Relaxed structures: InGa4Al3Sb8

Biaxial strain was applied to InGa4Al3Sb8 in the (10-10) plane. Positive strain is tensile. Indices refer to the conventional cell of the ordered crystal (R3m). The atoms and the rest of the lattice relaxed, so that the only stress is the imposed one.

InGa4Al3Sb8 (R3m), relaxed in PBEsol (VASP):
{"group": "R3m", "cell": {"a": 4.376, "c": 85.637}, "sites": [["Al", "3a", 0, 0, 0.0012], ["Al", "3a", 0, 0, 0.3761], ["Al", "3a", 0, 0, 0.7508], ["Ga", "3a", 0, 0, 0.1254], ["Ga", "3a", 0, 0, 0.2481], ["Ga", "3a", 0, 0, 0.4996], ["Ga", "3a", 0, 0, 0.8739], ["In", "3a", 0, 0, 0.6249], ["Sb", "3a", 0, 0, 0.0325], ["Sb", "3a", 0, 0, 0.1563], ["Sb", "3a", 0, 0, 0.2789], ["Sb", "3a", 0, 0, 0.4073], ["Sb", "3a", 0, 0, 0.5305], ["Sb", "3a", 0, 0, 0.6577], ["Sb", "3a", 0, 0, 0.782], ["Sb", "3a", 0, 0, 0.9048]]}

InGa4Al3Sb8 (R3m), -1.2% biaxial strain in the (10-10) plane, relaxed in PBEsol (VASP):
{"group": "Cm", "cell": {"a": 7.645, "b": 4.324, "c": 28.334, "beta": 95.51}, "sites": [["Al", "2a", 0.0008, 0, 0.0036], ["Al", "2a", 0.25, 0.5, 0.2524], ["Al", "2a", 0.3753, 0, 0.1281], ["Ga", "2a", 0.1245, 0, 0.376], ["Ga", "2a", 0.2467, 0, 0.7438], ["Ga", "2a", 0.3728, 0.5, 0.6212], ["Ga", "2a", 0.4986, 0, 0.4985], ["In", "2a", 0.1239, 0.5, 0.8746], ["Sb", "2a", 0.0312, 0.5, 0.5918], ["Sb", "2a", 0.0336, 0, 0.0977], ["Sb", "2a", 0.157, 0, 0.4692], ["Sb", "2a", 0.1592, 0.5, 0.9735], ["Sb", "2a", 0.2803, 0, 0.8368], ["Sb", "2a", 0.2828, 0.5, 0.3464], ["Sb", "2a", 0.4051, 0.5, 0.7145], ["Sb", "2a", 0.4082, 0, 0.2221]]}

InGa4Al3Sb8 (R3m), +1.2% biaxial strain in the (10-10) plane, relaxed in PBEsol (VASP):
{"group": "Cm", "cell": {"a": 7.519, "b": 4.429, "c": 28.983, "beta": 94.64}, "sites": [["Al", "2a", 0.002, 0, 0.004], ["Al", "2a", 0.2521, 0.5, 0.2528], ["Al", "2a", 0.3771, 0, 0.1284], ["Ga", "2a", 0.0005, 0.5, 0.4989], ["Ga", "2a", 0.1265, 0, 0.3763], ["Ga", "2a", 0.2491, 0, 0.7444], ["Ga", "2a", 0.3746, 0.5, 0.6217], ["In", "2a", 0.125, 0.5, 0.8749], ["Sb", "2a", 0.0297, 0.5, 0.5914], ["Sb", "2a", 0.0318, 0, 0.0972], ["Sb", "2a", 0.1557, 0, 0.4687], ["Sb", "2a", 0.1567, 0.5, 0.973], ["Sb", "2a", 0.2765, 0, 0.8366], ["Sb", "2a", 0.2816, 0.5, 0.3459], ["Sb", "2a", 0.4043, 0.5, 0.7142], ["Sb", "2a", 0.4067, 0, 0.2216]]}

InGa4Al3Sb8 (R3m), +2.4% biaxial strain in the (10-10) plane, relaxed in PBEsol (VASP):
{"group": "Cm", "cell": {"a": 7.461, "b": 4.481, "c": 29.309, "beta": 94.23}, "sites": [["Al", "2a", 0.122, 0.5, 0.8714], ["Al", "2a", 0.247, 0, 0.7471], ["Al", "2a", 0.4973, 0.5, 0.9958], ["Ga", "2a", 0.1246, 0, 0.3782], ["Ga", "2a", 0.2501, 0.5, 0.2555], ["Ga", "2a", 0.3727, 0.5, 0.6236], ["Ga", "2a", 0.4987, 0, 0.501], ["In", "2a", 0.3738, 0, 0.1249], ["Sb", "2a", 0.094, 0.5, 0.7786], ["Sb", "2a", 0.0966, 0, 0.286], ["Sb", "2a", 0.2191, 0, 0.6543], ["Sb", "2a", 0.2248, 0.5, 0.1635], ["Sb", "2a", 0.3443, 0, 0.0271], ["Sb", "2a", 0.345, 0.5, 0.5316], ["Sb", "2a", 0.469, 0.5, 0.9029], ["Sb", "2a", 0.471, 0, 0.4088]]}

InGa4Al3Sb8 (R3m), +2.4% biaxial strain in the (10-10) plane, other dimensions held, relaxed in PBEsol (VASP):
{"group": "Cm", "cell": {"a": 7.58, "b": 4.481, "c": 29.34, "beta": 94.94}, "sites": [["Al", "2a", 0.1229, 0.5, 0.8716], ["Al", "2a", 0.2478, 0, 0.7473], ["Al", "2a", 0.4981, 0.5, 0.9959], ["Ga", "2a", 0.1247, 0, 0.3782], ["Ga", "2a", 0.2501, 0.5, 0.2554], ["Ga", "2a", 0.3735, 0.5, 0.6238], ["Ga", "2a", 0.499, 0, 0.5011], ["In", "2a", 0.3743, 0, 0.1251], ["Sb", "2a", 0.0938, 0.5, 0.7785], ["Sb", "2a", 0.0955, 0, 0.2857], ["Sb", "2a", 0.2189, 0, 0.6543], ["Sb", "2a", 0.2239, 0.5, 0.1632], ["Sb", "2a", 0.344, 0, 0.0269], ["Sb", "2a", 0.3444, 0.5, 0.5315], ["Sb", "2a", 0.4689, 0.5, 0.9028], ["Sb", "2a", 0.4702, 0, 0.4087]]}
